Relaxed structures: TaNbCN

Biaxial strain was applied to TaNbCN in the (100) plane. Positive strain is tensile. Indices refer to the conventional cell of the ordered crystal (P4/mmm). The atoms and the rest of the lattice relaxed, so that the only stress is the imposed one.

TaNbCN (P4/mmm), unstable to distortion according to a learned potential, relaxed in BLYP (VASP):
{"group": "P4/mmm", "cell": {"a": 3.187, "c": 4.545}, "sites": [["C", "1a", 0, 0, 0], ["N", "1d", 0.5, 0.5, 0.5], ["Nb", "1c", 0.5, 0.5, 0], ["Ta", "1b", 0, 0, 0.5]]}

TaNbCN (P4/mmm), -2.4% biaxial strain in the (100) plane, relaxed in r2SCAN (VASP):
{"group": "Pmmm", "cell": {"a": 3.058, "b": 3.197, "c": 4.351}, "sites": [["C", "1a", 0, 0, 0], ["N", "1h", 0.5, 0.5, 0.5], ["Nb", "1f", 0.5, 0.5, 0], ["Ta", "1c", 0, 0, 0.5]]}

TaNbCN (P4/mmm), -2.4% biaxial strain in the (100) plane, relaxed in PBEsol (Quantum ESPRESSO):
{"group": "Pmmm", "cell": {"a": 3.036, "b": 3.173, "c": 4.321}, "sites": [["C", "1a", 0, 0, 0], ["N", "1h", 0.5, 0.5, 0.5], ["Nb", "1f", 0.5, 0.5, 0], ["Ta", "1c", 0, 0, 0.5]]}

TaNbCN (P4/mmm), -2.4% biaxial strain in the (100) plane, relaxed in BLYP (VASP):
{"group": "Pmmm", "cell": {"a": 3.111, "b": 3.254, "c": 4.436}, "sites": [["C", "1a", 0, 0, 0], ["N", "1h", 0.5, 0.5, 0.5], ["Nb", "1f", 0.5, 0.5, 0], ["Ta", "1c", 0, 0, 0.5]]}

TaNbCN (P4/mmm), -1.2% biaxial strain in the (100) plane, relaxed in r2SCAN (VASP):
{"group": "Pmmm", "cell": {"a": 3.096, "b": 3.163, "c": 4.404}, "sites": [["C", "1a", 0, 0, 0], ["N", "1h", 0.5, 0.5, 0.5], ["Nb", "1f", 0.5, 0.5, 0], ["Ta", "1c", 0, 0, 0.5]]}

TaNbCN (P4/mmm), -1.2% biaxial strain in the (100) plane, relaxed in PBEsol (Quantum ESPRESSO):
{"group": "Pmmm", "cell": {"a": 3.074, "b": 3.14, "c": 4.374}, "sites": [["C", "1a", 0, 0, 0], ["N", "1h", 0.5, 0.5, 0.5], ["Nb", "1f", 0.5, 0.5, 0], ["Ta", "1c", 0, 0, 0.5]]}

TaNbCN (P4/mmm), -1.2% biaxial strain in the (100) plane, relaxed in BLYP (VASP):
{"group": "Pmmm", "cell": {"a": 3.149, "b": 3.218, "c": 4.49}, "sites": [["C", "1a", 0, 0, 0], ["N", "1h", 0.5, 0.5, 0.5], ["Nb", "1f", 0.5, 0.5, 0], ["Ta", "1c", 0, 0, 0.5]]}

TaNbCN (P4/mmm), +1.2% biaxial strain in the (100) plane, relaxed in r2SCAN (VASP):
{"group": "Pmmm", "cell": {"a": 3.107, "b": 3.171, "c": 4.511}, "sites": [["C", "1a", 0, 0, 0], ["N", "1h", 0.5, 0.5, 0.5], ["Nb", "1f", 0.5, 0.5, 0], ["Ta", "1c", 0, 0, 0.5]]}

TaNbCN (P4/mmm), +1.2% biaxial strain in the (100) plane, relaxed in PBEsol (Quantum ESPRESSO):
{"group": "Pmmm", "cell": {"a": 3.085, "b": 3.148, "c": 4.48}, "sites": [["C", "1a", 0, 0, 0], ["N", "1h", 0.5, 0.5, 0.5], ["Nb", "1f", 0.5, 0.5, 0], ["Ta", "1c", 0, 0, 0.5]]}

TaNbCN (P4/mmm), +1.2% biaxial strain in the (100) plane, relaxed in BLYP (VASP):
{"group": "Pmmm", "cell": {"a": 3.16, "b": 3.225, "c": 4.599}, "sites": [["C", "1a", 0, 0, 0], ["N", "1h", 0.5, 0.5, 0.5], ["Nb", "1f", 0.5, 0.5, 0], ["Ta", "1c", 0, 0, 0.5]]}

TaNbCN (P4/mmm), +2.4% biaxial strain in the (100) plane, relaxed in r2SCAN (VASP):
{"group": "Pmmm", "cell": {"a": 3.082, "b": 3.208, "c": 4.564}, "sites": [["C", "1a", 0, 0, 0], ["N", "1h", 0.5, 0.5, 0.5], ["Nb", "1f", 0.5, 0.5, 0], ["Ta", "1c", 0, 0, 0.5]]}

TaNbCN (P4/mmm), +2.4% biaxial strain in the (100) plane, relaxed in PBEsol (Quantum ESPRESSO):
{"group": "Pmmm", "cell": {"a": 3.061, "b": 3.186, "c": 4.534}, "sites": [["C", "1a", 0, 0, 0], ["N", "1h", 0.5, 0.5, 0.5], ["Nb", "1f", 0.5, 0.5, 0], ["Ta", "1c", 0, 0, 0.5]]}

TaNbCN (P4/mmm), +2.4% biaxial strain in the (100) plane, relaxed in BLYP (VASP):
{"group": "Pmmm", "cell": {"a": 3.135, "b": 3.264, "c": 4.654}, "sites": [["C", "1a", 0, 0, 0], ["N", "1h", 0.5, 0.5, 0.5], ["Nb", "1f", 0.5, 0.5, 0], ["Ta", "1c", 0, 0, 0.5]]}

TaNbCN (P4/mmm), +2.4% biaxial strain in the (100) plane, other dimensions held, relaxed in r2SCAN (VASP):
{"group": "Pmmm", "cell": {"a": 3.133, "b": 3.208, "c": 4.564}, "sites": [["C", "1a", 0, 0, 0], ["N", "1h", 0.5, 0.5, 0.5], ["Nb", "1f", 0.5, 0.5, 0], ["Ta", "1c", 0, 0, 0.5]]}

TaNbCN (P4/mmm), +2.4% biaxial strain in the (100) plane, other dimensions held, relaxed in PBEsol (Quantum ESPRESSO):
{"group": "Pmmm", "cell": {"a": 3.111, "b": 3.186, "c": 4.534}, "sites": [["C", "1a", 0, 0, 0], ["N", "1h", 0.5, 0.5, 0.5], ["Nb", "1f", 0.5, 0.5, 0], ["Ta", "1c", 0, 0, 0.5]]}

TaNbCN (P4/mmm), +2.4% biaxial strain in the (100) plane, other dimensions held, relaxed in BLYP (VASP):
{"group": "Pmmm", "cell": {"a": 3.187, "b": 3.264, "c": 4.654}, "sites": [["C", "1a", 0, 0, 0], ["N", "1h", 0.5, 0.5, 0.5], ["Nb", "1f", 0.5, 0.5, 0], ["Ta", "1c", 0, 0, 0.5]]}
